Relaxed structures: ZrTe2

The crystal structure of ZrTe2 was changed from Cmce to Pmn21, trigonal prismatic (2H) or pyrite. The composition was held, and the atoms and the lattice relaxed within each structure's symmetry.

ZrTe2 (Cmce), unstable to distortion according to a learned potential, relaxed in PBE+D3(BJ) (our DFT code):
{"group": "Cmce", "cell": {"a": 3.892, "b": 6.694, "c": 13.584}, "sites": [["Te", "8f", 0, 0.1657, 0.8656], ["Zr", "4b", 0, 0, 0.5]]}

ZrTe2 (Cmce), unstable to distortion according to a learned potential, relaxed in r2SCAN+rVV10 (our DFT code):
{"group": "Cmce", "cell": {"a": 3.998, "b": 6.896, "c": 13.945}, "sites": [["Te", "8f", 0, 0.1662, 0.873], ["Zr", "4b", 0, 0, 0.5]]}

ZrTe2 (Cmce), unstable to distortion according to a learned potential, relaxed in LDA (CP2K):
{"group": "Cmce", "cell": {"a": 3.884, "b": 6.702, "c": 13.656}, "sites": [["Te", "8f", 0, 0.166, 0.869], ["Zr", "4b", 0, 0, 0.5]]}

ZrTe2 (Cmc21), relaxed in PBE+D3(BJ) (our DFT code):
{"group": "Cmc2_1", "cell": {"a": 3.876, "b": 6.74, "c": 13.366}, "sites": [["Te", "4a", 0, 0.1665, 0.6436], ["Te", "4a", 0, 0.4988, 0.871], ["Zr", "4a", 0, 0.1658, 0.008]]}

ZrTe2 (Cmc21), relaxed in r2SCAN+rVV10 (our DFT code):
{"group": "Cmc2_1", "cell": {"a": 3.988, "b": 6.9, "c": 13.775}, "sites": [["Te", "4a", 0, 0.1665, 0.6362], ["Te", "4a", 0, 0.4998, 0.3786], ["Zr", "4a", 0, 0.1668, 0.0078]]}

ZrTe2 (Cmc21), relaxed in LDA (CP2K):
{"group": "Cmc2_1", "cell": {"a": 3.882, "b": 6.736, "c": 13.41}, "sites": [["Te", "4a", 0, 0.1667, 0.6403], ["Te", "4a", 0, 0.4992, 0.8744], ["Zr", "4a", 0, 0.166, 0.0079]]}

ZrTe2 (P63/mmc), relaxed in PBE+D3(BJ) (our DFT code):
{"group": "P6_3/mmc", "cell": {"a": 3.863, "c": 13.693}, "sites": [["Te", "4f", "1/3", "2/3", 0.614], ["Zr", "2c", "1/3", "2/3", 0.25]]}

ZrTe2 (P63/mmc), relaxed in r2SCAN+rVV10 (our DFT code):
{"group": "P6_3/mmc", "cell": {"a": 3.929, "c": 14.131}, "sites": [["Te", "4f", "1/3", "2/3", 0.6196], ["Zr", "2c", "1/3", "2/3", 0.25]]}

ZrTe2 (P63/mmc), relaxed in LDA (CP2K):
{"group": "P6_3/mmc", "cell": {"a": 3.849, "c": 13.76}, "sites": [["Te", "4f", "1/3", "2/3", 0.6166], ["Zr", "2c", "1/3", "2/3", 0.25]]}

ZrTe2 (Pa-3), unstable to distortion according to a learned potential, relaxed in PBE+D3(BJ) (our DFT code):
{"group": "Pa-3", "cell": {"a": 7.066}, "sites": [["Te", "8c", 0.1407, 0.6407, 0.8593], ["Zr", "4a", 0, 0, 0]]}

ZrTe2 (Pa-3), unstable to distortion according to a learned potential, relaxed in r2SCAN+rVV10 (our DFT code):
{"group": "Pa-3", "cell": {"a": 7.129}, "sites": [["Te", "8c", 0.1435, 0.6435, 0.8565], ["Zr", "4a", 0, 0, 0]]}

ZrTe2 (Pa-3), unstable to distortion according to a learned potential, relaxed in LDA (CP2K):
{"group": "Pa-3", "cell": {"a": 7.027}, "sites": [["Te", "8c", 0.1406, 0.6406, 0.8594], ["Zr", "4a", 0, 0, 0]]}
